Relaxed structures: HfSnO4

Films of HfSnO4 with (010) faces were cut to different thicknesses. Each has the bulk's composition, and bare surfaces. Indices refer to the conventional cell of the ordered crystal (P21/c). On the tetragonal axes of the simpler crystal in which Sn and Hf aren't told apart, (010) is of the type {100}. The in-plane lattice was held at the bulk's, and all atoms relaxed.

The (010) surface of HfSnO4 (P21/c), 4.8 Å film, relaxed in r2SCAN (VASP):
12
Lattice="5.7627 -0.0011 0 -2.1865 5.3474 0 0 0 17.2891" pbc="T T F"
O 0.286 1.764 6.433
O 1.948 4.486 6.501
Hf 5.565 0.127 7.417
Sn 1.636 2.777 7.478
O 3.537 3.415 8.174
O 1.731 0.796 8.311
O 4.612 0.795 8.979
O 0.656 3.415 9.115
Sn 4.517 2.776 9.811
Hf 2.684 0.128 9.872
O -0.933 4.487 10.788
O 3.168 1.763 10.856

The (010) surface of HfSnO4 (P21/c), 7.2 Å film, relaxed in r2SCAN (VASP):
18
Lattice="5.7627 -0.0011 0 -2.1865 5.3474 0 0 0 19.6841" pbc="T T F"
O 0.31 1.732 6.448
O 2.155 4.348 6.445
Hf 5.671 0.076 7.417
Sn 1.746 2.687 7.463
O 1.814 0.736 8.256
O 3.585 3.387 8.298
O 4.612 0.759 8.945
O 0.633 3.462 8.973
Hf 2.881 -0.001 9.842
Sn -1.093 2.674 9.842
O 2.943 1.884 10.711
O -1.036 4.587 10.74
O -0.009 1.959 11.386
O 1.762 4.61 11.428
Sn 1.83 2.66 12.221
Hf -2.094 5.27 12.267
O 1.421 0.999 13.239
O 3.266 3.614 13.236

The (010) surface of HfSnO4 (P21/c), 9.6 Å film, relaxed in r2SCAN (VASP):
24
Lattice="5.7627 -0.0011 0 -2.1865 5.3474 0 0 0 22.0792" pbc="T T F"
O 0.278 1.758 6.435
O 2.098 4.398 6.441
Hf 5.613 0.116 7.42
Sn 1.696 2.73 7.453
O 1.763 0.78 8.268
O 3.521 3.425 8.297
O 4.552 0.814 8.936
O 0.577 3.492 8.957
Hf 2.8 0.034 9.838
Sn 4.616 2.712 9.841
O -1.04 4.579 10.741
O 2.932 1.892 10.772
O 0.051 1.893 11.307
O 1.842 4.578 11.338
Hf 5.682 0.034 12.241
Sn 1.734 2.712 12.238
O 1.671 0.814 13.143
O 3.458 3.491 13.122
O 4.645 0.779 13.811
O 0.64 3.426 13.783
Sn 4.577 2.729 14.627
Hf 2.732 0.117 14.659
O 3.159 1.757 15.644
O -0.783 4.399 15.638
